Relaxed structures: PbSnTe2

Films of PbSnTe2 with (110) faces were cut to different thicknesses. Each has the bulk's composition, and bare surfaces. Indices refer to the conventional cell of the ordered crystal (P4/mmm). On the cubic axes of the simpler crystal in which Sn and Pb aren't told apart, (110) is of the type {100}. The in-plane lattice was held at the bulk's, and all atoms relaxed.

The (110) surface of PbSnTe2 (P4/mmm), 9.5 Å film, relaxed in r2SCAN (VASP):
12
Lattice="6.4588 0 0 0 6.4588 0 0 0 19.3628" pbc="T T F"
Te 0 3.229 6.466
Pb 0 0 6.578
Te 3.229 0 6.564
Sn 3.229 3.229 6.655
Te 0 0 9.681
Sn 3.229 0 9.681
Pb 0 3.229 9.681
Te 3.229 3.229 9.681
Sn 3.229 3.229 12.707
Pb 0 0 12.784
Te 3.229 0 12.799
Te 0 3.229 12.897

The (110) surface of PbSnTe2 (P4/mmm), 9.5 Å film, relaxed in PBEsol (GPAW):
12
Lattice="6.3593 0 0 0 6.3563 0 0 0 19.3628" pbc="T T F"
Te 0 3.178 6.51
Pb 0 0 6.62
Te 3.18 0 6.606
Sn 3.18 3.178 6.688
Te 0 0 9.681
Sn 3.18 0 9.681
Pb 0 3.178 9.681
Te 3.18 3.178 9.681
Pb 0 0 12.742
Sn 3.18 3.178 12.675
Te 3.18 0 12.757
Te 0 3.178 12.852
